Computed properties of RbF5 (I41/amd)

This crystal was built from KF5 (I41/a) by replacing K by Rb.

r2SCAN: meta-GGA DFT (VASP), gave the structure
PBEsol: plane-wave DFT (VASP), relaxed for itself
PET-MAD-S 1.6: machine-learned potential, relaxed for itself

Computing times, on virtual CPUs of a shared Intel Xeon server
Method | k-points | One run
r2SCAN (VASP) | 5×5×5 | not given
r2SCAN (GPAW) | 5×5×5 | 12 min on 8 CPUs
PBEsol (VASP) | 5×5×5 | not given
r2SCAN+D3(BJ) (GPAW) | 5×5×5 | 7.8 min on 4 CPUs
HLE17 (VASP) | 5×5×5 | not given
PET-MAD-S 1.6 | n/a | under 1 s on 1 CPU
One run is the wall time to compute the 12-atom cell from scratch, at fixed geometry with those k-points, plus any analysis of its bands, orbitals and charges, which differs between methods.

A machine-learned potential finds that this structure, once disturbed, distorts and gains at least 35 meV per atom.

The crystal is tetragonal (I41/amd). Its primitive cell in extended XYZ format, in Å:
12
Lattice="0 -5.645 0 -5.645 0 0 2.8225 -2.8225 -6.0734" pbc="T T T"
F 0 -2.823 -3.037
F -2.823 -2.823 0
F 0 -4.844 -2.832
F -2.823 -0.801 -0.205
F 2.021 -5.645 -5.869
F -2.021 -2.823 -3.241
F 0 -6.446 -2.832
F -2.823 -4.844 -0.205
F -2.021 -5.645 -5.869
F -3.624 -2.823 -3.241
Rb -2.823 -5.645 -3.037
Rb 0 0 0

Band gap (eV): r2SCAN gives 1.36, PBEsol gives 1.15
Formation energy (eV/atom): r2SCAN gives −1.003, PBEsol gives −0.969, PET-MAD-S 1.6 gives −0.973
Volume per atom (Å³): r2SCAN gives 16.13, PBEsol gives 16.70, PET-MAD-S 1.6 gives 17.58
Harmonic-mean electron mass (m_e): r2SCAN gives 0.488, PBEsol gives 0.500

In r2SCAN the gap is direct; the valence edge is mainly F p; the conduction edge is mainly F p. The hybrid HSE06 in the program VASP has no result, as it failed a test of convergence.

At 0 K, PET-MAD-S 1.6 finds it unstable, with imaginary vibration at the zone centre (down to 311i cm⁻¹).